Relaxed structures: HgS

In HgS, one Hg atom in 16 was replaced by In or Au. All runs used one cell of 32 atoms, in which the atoms and the lattice relaxed.

HgS (P42/mnm), relaxed in SOGGA11 (VASP):
{"group": "P4_2/mnm", "cell": {"a": 7.47, "c": 4.289}, "sites": [["Hg", "4g", 0.1813, 0.8187, 0], ["S", "4f", 0.1775, 0.1775, 0]]}

HgS (P42/mnm), relaxed in r2SCAN+rVV10+SOC (our DFT code):
{"group": "P4_2/mnm", "cell": {"a": 7.107, "c": 4.205}, "sites": [["Hg", "4g", 0.1874, 0.8126, 0], ["S", "4f", 0.18, 0.18, 0]]}

HgS (P42/mnm), relaxed in HSE06 (our DFT code):
{"group": "P4_2/mnm", "cell": {"a": 7.198, "c": 4.207}, "sites": [["Hg", "4g", 0.186, 0.814, 0], ["S", "4f", 0.1789, 0.1789, 0]]}

HgS (P42/mnm), relaxed in vdW-DF-C09 (SIESTA):
{"group": "P4_2/mnm", "cell": {"a": 7.087, "c": 4.293}, "sites": [["Hg", "4g", 0.187, 0.813, 0], ["S", "4f", 0.1822, 0.1822, 0]]}

In substituting for Hg in HgS (P42/mnm), 1 in 16, relaxed in r2SCAN (our DFT code):
{"group": "Imm2", "cell": {"a": 10.257, "b": 16.93, "c": 10.175}, "sites": [["Hg", "2a", 0, 0, 0.8086], ["Hg", "2b", 0, 0.5, 0.1879], ["Hg", "2b", 0, 0.5, 0.8171], ["Hg", "4d", 0, 0.2502, 0.186], ["Hg", "4d", 0, 0.2506, 0.8132], ["Hg", "8e", 0.1841, 0.3719, 0.5033], ["Hg", "8e", 0.1878, 0.1245, 0.5036], ["In", "2a", 0, 0, 0.1728], ["S", "4c", 0.1794, 0, 0.0021], ["S", "4c", 0.1795, 0.5, 0.001], ["S", "4d", 0, 0.1199, 0.3134], ["S", "4d", 0, 0.1257, 0.6774], ["S", "4d", 0, 0.3744, 0.3219], ["S", "4d", 0, 0.3761, 0.6806], ["S", "8e", 0.1794, 0.2506, 0.9987]]}

In substituting for Hg in HgS (P42/mnm), 1 in 16, relaxed in PBEsol (our DFT code):
{"group": "Imm2", "cell": {"a": 10.197, "b": 16.695, "c": 10.12}, "sites": [["Hg", "2a", 0, 0, 0.189], ["Hg", "2b", 0, 0.5, 0.1834], ["Hg", "2b", 0, 0.5, 0.8121], ["Hg", "4d", 0, 0.2501, 0.187], ["Hg", "4d", 0, 0.2508, 0.8151], ["Hg", "8e", 0.1842, 0.3719, 0.4967], ["Hg", "8e", 0.1873, 0.1242, 0.4972], ["In", "2a", 0, 0, 0.8252], ["S", "4c", 0.177, 0.5, 0.999], ["S", "4c", 0.1785, 0, 0.9984], ["S", "4d", 0, 0.1212, 0.6832], ["S", "4d", 0, 0.1253, 0.3245], ["S", "4d", 0, 0.3745, 0.6758], ["S", "4d", 0, 0.3758, 0.3213], ["S", "8e", 0.1773, 0.2507, 0.0015]]}

In substituting for Hg in HgS (P42/mnm), 1 in 16, relaxed in SOGGA11 (VASP):
{"group": "Imm2", "cell": {"a": 10.658, "b": 17.221, "c": 10.562}, "sites": [["Hg", "2a", 0, 0, 0.1813], ["Hg", "2b", 0, 0.5, 0.1798], ["Hg", "2b", 0, 0.5, 0.8169], ["Hg", "4d", 0, 0.2501, 0.1821], ["Hg", "4d", 0, 0.2512, 0.8216], ["Hg", "8e", 0.1789, 0.3705, 0.4971], ["Hg", "8e", 0.1822, 0.1232, 0.4969], ["In", "2a", 0, 0, 0.8273], ["S", "4c", 0.1764, 0, 0.9938], ["S", "4c", 0.1769, 0.5, 0.9995], ["S", "4d", 0, 0.1202, 0.686], ["S", "4d", 0, 0.1246, 0.3242], ["S", "4d", 0, 0.3742, 0.6767], ["S", "4d", 0, 0.3754, 0.3216], ["S", "8e", 0.1783, 0.2511, 0.0019]]}

In substituting for Hg in HgS (P42/mnm), 1 in 16, relaxed in r2SCAN+rVV10+SOC (our DFT code):
{"group": "Imm2", "cell": {"a": 10.123, "b": 16.877, "c": 10.044}, "sites": [["Hg", "2a", 0, 0, 0.8064], ["Hg", "2b", 0, 0.5, 0.1889], ["Hg", "2b", 0, 0.5, 0.8162], ["Hg", "4d", 0, 0.2499, 0.1874], ["Hg", "4d", 0, 0.2509, 0.8125], ["Hg", "8e", 0.1852, 0.3721, 0.5029], ["Hg", "8e", 0.1889, 0.1246, 0.5039], ["In", "2a", 0, 0, 0.1728], ["S", "4c", 0.1803, 0.5, 0.0012], ["S", "4c", 0.1811, 0, 0.0004], ["S", "4d", 0, 0.1202, 0.3138], ["S", "4d", 0, 0.126, 0.6786], ["S", "4d", 0, 0.3744, 0.3211], ["S", "4d", 0, 0.3761, 0.6814], ["S", "8e", 0.18, 0.2505, 0.999]]}

In substituting for Hg in HgS (P42/mnm), 1 in 16, relaxed in vdW-DF-C09 (SIESTA):
{"group": "Imm2", "cell": {"a": 10.092, "b": 17.195, "c": 10.028}, "sites": [["Hg", "2a", 0, 0, 0.7991], ["Hg", "2b", 0, 0.5, 0.2024], ["Hg", "2b", 0, 0.5, 0.827], ["Hg", "4d", 0, 0.2492, 0.8111], ["Hg", "4d", 0, 0.2514, 0.1839], ["Hg", "8e", 0.1856, 0.3725, 0.5087], ["Hg", "8e", 0.1885, 0.1238, 0.4962], ["In", "2a", 0, 0, 0.1675], ["S", "4c", 0.1809, 0.5, 0.0119], ["S", "4c", 0.1834, 0, 0.9925], ["S", "4d", 0, 0.1208, 0.3093], ["S", "4d", 0, 0.1266, 0.6754], ["S", "4d", 0, 0.3725, 0.3248], ["S", "4d", 0, 0.3774, 0.6883], ["S", "8e", 0.1822, 0.2508, 0.9976]]}

Au substituting for Hg in HgS (P42/mnm), 1 in 16, relaxed in r2SCAN (our DFT code):
{"group": "Imm2", "cell": {"a": 10.196, "b": 16.665, "c": 10.213}, "sites": [["Au", "2a", 0, 0, 0.1852], ["Hg", "2a", 0, 0, 0.8127], ["Hg", "2b", 0, 0.5, 0.1865], ["Hg", "2b", 0, 0.5, 0.8159], ["Hg", "4d", 0, 0.2464, 0.1876], ["Hg", "4d", 0, 0.2499, 0.8158], ["Hg", "8e", 0.1841, 0.1255, 0.4954], ["Hg", "8e", 0.1864, 0.3777, 0.4992], ["S", "4c", 0.172, 0, 0.0052], ["S", "4c", 0.1781, 0.5, 0.0017], ["S", "4d", 0, 0.1191, 0.3198], ["S", "4d", 0, 0.1256, 0.6773], ["S", "4d", 0, 0.3737, 0.3221], ["S", "4d", 0, 0.375, 0.6782], ["S", "8e", 0.1784, 0.2493, 0.0016]]}

Au substituting for Hg in HgS (P42/mnm), 1 in 16, relaxed in PBEsol (our DFT code):
{"group": "Imm2", "cell": {"a": 10.135, "b": 16.451, "c": 10.146}, "sites": [["Au", "2a", 0, 0, 0.8139], ["Hg", "2a", 0, 0, 0.186], ["Hg", "2b", 0, 0.5, 0.1846], ["Hg", "2b", 0, 0.5, 0.8146], ["Hg", "4d", 0, 0.2468, 0.8124], ["Hg", "4d", 0, 0.2499, 0.1843], ["Hg", "8e", 0.1839, 0.1256, 0.5042], ["Hg", "8e", 0.1864, 0.3778, 0.5009], ["S", "4c", 0.1696, 0, 0.9931], ["S", "4c", 0.1765, 0.5, 0.9991], ["S", "4d", 0, 0.1193, 0.679], ["S", "4d", 0, 0.1254, 0.3245], ["S", "4d", 0, 0.3741, 0.6762], ["S", "4d", 0, 0.375, 0.3241], ["S", "8e", 0.1765, 0.2493, 0.9987]]}

Au substituting for Hg in HgS (P42/mnm), 1 in 16, relaxed in SOGGA11 (VASP):
{"group": "Imm2", "cell": {"a": 10.54, "b": 16.987, "c": 10.573}, "sites": [["Au", "2a", 0, 0, 0.18], ["Hg", "2a", 0, 0, 0.8182], ["Hg", "2b", 0, 0.5, 0.1823], ["Hg", "2b", 0, 0.5, 0.82], ["Hg", "4d", 0, 0.247, 0.1822], ["Hg", "4d", 0, 0.2498, 0.819], ["Hg", "8e", 0.1797, 0.125, 0.4964], ["Hg", "8e", 0.1827, 0.3775, 0.5005], ["S", "4c", 0.1702, 0, 0.006], ["S", "4c", 0.1762, 0.5, 0.0014], ["S", "4d", 0, 0.1188, 0.3199], ["S", "4d", 0, 0.1253, 0.6758], ["S", "4d", 0, 0.374, 0.3242], ["S", "4d", 0, 0.3753, 0.6767], ["S", "8e", 0.177, 0.2497, 0.0003]]}

Au substituting for Hg in HgS (P42/mnm), 1 in 16, relaxed in r2SCAN+rVV10+SOC (our DFT code):
{"group": "Imm2", "cell": {"a": 10.053, "b": 16.65, "c": 10.065}, "sites": [["Au", "2a", 0, 0, 0.1869], ["Hg", "2a", 0, 0, 0.8113], ["Hg", "2b", 0, 0.5, 0.1866], ["Hg", "2b", 0, 0.5, 0.8141], ["Hg", "4d", 0, 0.247, 0.1898], ["Hg", "4d", 0, 0.25, 0.8149], ["Hg", "8e", 0.1855, 0.1257, 0.4952], ["Hg", "8e", 0.1877, 0.3776, 0.499], ["S", "4c", 0.1728, 0, 0.0054], ["S", "4c", 0.1795, 0.5, 0.0011], ["S", "4d", 0, 0.1197, 0.3185], ["S", "4d", 0, 0.1256, 0.6782], ["S", "4d", 0, 0.3743, 0.3212], ["S", "4d", 0, 0.3749, 0.679], ["S", "8e", 0.1792, 0.2493, 0.002]]}

Au substituting for Hg in HgS (P42/mnm), 1 in 16, relaxed in vdW-DF-C09 (SIESTA):
{"group": "Imm2", "cell": {"a": 10.013, "b": 17.24, "c": 9.882}, "sites": [["Au", "2a", 0, 0, 0.2068], ["Hg", "2a", 0, 0, 0.8202], ["Hg", "2b", 0, 0.5, 0.1906], ["Hg", "2b", 0, 0.5, 0.8145], ["Hg", "4d", 0, 0.2477, 0.8084], ["Hg", "4d", 0, 0.2522, 0.1841], ["Hg", "8e", 0.1869, 0.1248, 0.4923], ["Hg", "8e", 0.1901, 0.3774, 0.5021], ["S", "4c", 0.1769, 0, 0.0137], ["S", "4c", 0.1833, 0.5, 0.0028], ["S", "4d", 0, 0.1225, 0.6797], ["S", "4d", 0, 0.1254, 0.3092], ["S", "4d", 0, 0.3749, 0.6839], ["S", "4d", 0, 0.3752, 0.3197], ["S", "8e", 0.1843, 0.2497, 0.9969]]}
